Crystal record: Ag2ScAlO4 (P2/c)

This crystal was derived from AgAlO2 (R-3m) by making a 2 + 2 superlattice of Al and Sc (11-20) planes.

We optimised the atoms and lattice with plane-wave HSE06 in our DFT code, keeping the symmetry. For comparison we relaxed it with r2SCAN (our DFT code) and the machine-learned potential MACE-MPA-0.

Computing times, on virtual CPUs of a shared AMD EPYC server
Method | k-points | One run
HSE06 (our DFT code) | 5×4×4 | 2.9 min on 4 CPUs
r2SCAN (our DFT code) | 5×4×4 | 2 min on 1 CPU
mBJ (VASP) | 5×4×4 | not given
HISS (our DFT code) | 3×3×3 | 1.8 min on 1 CPU
MACE-MPA-0 | n/a | under 1 s on 1 CPU
One run is the wall time to compute the 16-atom cell from scratch, at fixed geometry with those k-points, plus any analysis of its bands, orbitals and charges, which differs between methods. Semilocal runs correct the energies, forces and stresses of HISS (our DFT code) for a coarse k-mesh, and a single run's time leaves them out.

{"space_group": "P2/c (No. 13)", "abc_angstrom": [6.386, 6.132, 5.256], "angles": [90, 105.95, 90], "sites": [["O", "4g", 0.3378, 0.3568, 0.3457], ["O", "4g", 0.3414, 0.1074, 0.8781], ["Sc", "2f", 0.5, 0.6323, 0.25], ["Al", "2f", 0.5, 0.1196, 0.25], ["Ag", "2e", 0, 0.3668, 0.25], ["Ag", "2e", 0, 0.1194, 0.75]]}

Sc has 6 O at 2.09 to 2.11 Å; Al has 6 O at 1.93 to 1.95 Å.

Property | Method and value
Band gap (eV) | HSE06 gives 3.03, r2SCAN gives 2.07
Formation energy (eV/atom) | HSE06 gives −2.180, r2SCAN gives −2.312, MACE-MPA-0 gives −2.221
Volume per atom (Å³) | HSE06 gives 12.37, r2SCAN gives 12.32, MACE-MPA-0 gives 12.80
Bulk modulus (GPa) | MACE-MPA-0 gives 138
Harmonic-mean electron mass (m_e) | HSE06 gives 0.544, r2SCAN gives 0.540
Harmonic-mean hole mass (m_e) | HSE06 gives 1.45, r2SCAN gives 1.62

In HSE06 the gap is indirect. The hybrid HISS in our DFT code disagrees on the band gap, giving 3.81 eV.

At 0 K, PBEsol in our DFT code finds no imaginary vibration at the zone centre.